Crystal record: YLu3S8 (P1)

YLu3S8 was derived from YS2 (C2/m) by replacing 75% of the Y by Sc in an ordered pattern, then replacing Sc by Lu.

Method
PBEsol: plane-wave DFT, gave the structure
HSE06: hybrid DFT, at the PBEsol geometry
PET-OMat-S: machine-learned potential, relaxed for itself

Computing times, on virtual CPUs of a shared AMD EPYC server
Method | k-points | One run
PBEsol | 6×4×4 | 2.1 min on 1 CPU
r2SCAN | 6×4×4 | 2 min on 1 CPU
HSE06 | 3×2×2 | 75 s on 1 CPU
PBE0 | 3×2×2 | 88 s on 1 CPU
PET-OMat-S | n/a | under 1 s on 1 CPU
One run is the wall time to compute the 12-atom cell from scratch, at fixed geometry with those k-points, plus any analysis of its bands, orbitals and charges, which differs between methods.

The formation energy's elemental references include the S8 molecule.

Properties
Property | Method and value
Band gap (eV) | PBEsol gives 1.69, HSE06 gives 2.79
Formation energy (eV/atom) | PBEsol gives −1.752, PET-OMat-S gives −1.704
Volume per atom (Å³) | PBEsol gives 21.20, PET-OMat-S gives 22.06
Mean static permittivity | PBEsol gives 12.2
Bulk modulus (GPa) | PET-OMat-S gives 72

In PBEsol the gap is indirect; the valence edge is mainly S p; the conduction edge is mainly Lu d and S p.

Stability
At 0 K, PBEsol finds no imaginary vibration at the zone centre.

Structure
data_YLu3S8
_symmetry_space_group_name_H-M 'P1'
_symmetry_Int_Tables_number 1
_cell_length_a 4.809
_cell_length_b 7.586
_cell_length_c 8.222
_cell_angle_alpha 117.44
_cell_angle_beta 98.22
_cell_angle_gamma 99.36
loop_
_atom_site_label
_atom_site_fract_x
_atom_site_fract_y
_atom_site_fract_z
S1 0.7798 0.5117 0.1595
S2 0.2815 0.0127 0.1576
S3 0.2229 0.4949 0.846
S4 0.7202 0.9854 0.8459
S5 0.3127 0.5336 0.4548
S6 0.8101 0.0286 0.4498
S7 0.6911 0.4704 0.5429
S8 0.182 0.9619 0.5424
Lu1 0.1577 0.8015 0.7807
Y1 0.6563 0.3003 0.7791
Lu2 0.8443 0.1997 0.2208
Lu3 0.3415 0.6992 0.2204